Relaxed structures: ZnTiO3

Films of ZnTiO3 with (0001) faces were cut to different thicknesses. Each has the bulk's composition, and bare surfaces. The in-plane lattice was held at the bulk's, and all atoms relaxed.

The (0001) surface of ZnTiO3 (R-3), 4.6 Å film, relaxed in PBEsol (GPAW):
10
Lattice="5.0675 0 0 -2.5338 4.3886 0 0 0 16.8507" pbc="T T F"
Zn 2.534 1.463 6.985
O 0.697 1.473 7.339
O -1.607 3.049 7.339
O 0.91 4.256 7.339
Ti 0 0 8.347
Ti 0 2.926 8.504
O -0.697 1.453 9.512
O 1.624 3.059 9.512
O -0.927 4.265 9.512
Zn 2.534 1.463 9.866

The (0001) surface of ZnTiO3 (R-3), 9.2 Å film, relaxed in PBEsol (GPAW):
20
Lattice="5.0675 0 0 -2.5338 4.3886 0 0 0 21.46" pbc="T T F"
Zn 2.534 1.463 7.122
O 0.679 1.516 7.321
O -1.561 3.042 7.321
O 0.882 4.219 7.321
Ti 0 0 8.147
Ti 0 2.926 8.632
O -0.721 1.403 9.504
O 1.68 3.063 9.504
O -0.958 4.312 9.504
Zn 2.534 1.463 10.409
Zn 0 0 11.051
O 3.255 0.06 11.956
O 0.958 1.54 11.956
O 3.388 2.789 11.956
Ti 0 2.926 12.828
Ti 2.534 1.463 13.313
O -0.882 1.632 14.139
O 1.561 2.809 14.139
O -0.679 4.336 14.139
Zn 0 0 14.337

The (0001) surface of ZnTiO3 (R-3), 13.8 Å film, relaxed in PBEsol (GPAW):
30
Lattice="5.0675 0 0 -2.5338 4.3886 0 0 0 26.0692" pbc="T T F"
Zn 2.534 1.463 7.114
O 0.68 1.514 7.319
O -1.563 3.043 7.319
O 0.883 4.221 7.319
Ti 0 0 8.154
Ti 0 2.926 8.622
O -0.716 1.403 9.504
O 1.676 3.067 9.504
O -0.961 4.307 9.504
Zn 2.534 1.463 10.388
Zn 0 0 11.082
O 3.239 0.077 11.938
O 0.981 1.545 11.938
O 3.382 2.766 11.938
Ti 0 2.926 12.738
Ti 2.534 1.463 13.331
O -0.848 1.622 14.131
O 1.553 2.843 14.131
O -0.705 4.312 14.131
Zn 0 0 14.987
Zn 0 2.926 15.681
O 3.494 0.082 16.565
O 0.858 1.321 16.565
O 3.249 2.985 16.565
Ti 2.534 1.463 17.447
Ti 0 0 17.916
O 1.651 0.168 18.75
O 4.097 1.346 18.75
O 1.854 2.875 18.75
Zn 0 2.926 18.956

The (0001) surface of ZnTiO3 (R-3), 18.4 Å film, relaxed in PBEsol (GPAW):
40
Lattice="5.0675 0 0 -2.5338 4.3886 0 0 0 30.6785" pbc="T T F"
Zn 2.534 1.463 7.111
O 0.68 1.514 7.317
O -1.563 3.043 7.317
O 0.883 4.221 7.317
Ti 0 0 8.151
Ti 0 2.926 8.62
O -0.716 1.403 9.501
O 1.676 3.067 9.501
O -0.961 4.307 9.501
Zn 2.534 1.463 10.386
Zn 0 0 11.079
O 3.239 0.076 11.937
O 0.98 1.545 11.937
O 3.382 2.767 11.937
Ti 0 2.926 12.743
Ti 2.534 1.463 13.323
O -0.851 1.627 14.131
O 1.55 2.838 14.131
O -0.699 4.312 14.131
Zn 0 0 14.967
Zn 0 2.926 15.711
O 3.517 0.088 16.548
O 0.851 1.299 16.548
O 3.233 3.002 16.548
Ti 2.534 1.463 17.355
Ti 0 0 17.936
O 1.685 0.158 18.741
O 4.088 1.381 18.741
O 1.828 2.85 18.741
Zn 0 2.926 19.599
Zn 2.534 1.463 20.293
O 0.716 1.522 21.177
O -1.573 3.008 21.177
O 0.857 4.247 21.177
Ti 0 0 22.058
Ti 0 2.926 22.528
O -0.68 1.412 23.362
O 1.651 3.094 23.362
O -0.971 4.272 23.362
Zn 2.534 1.463 23.567
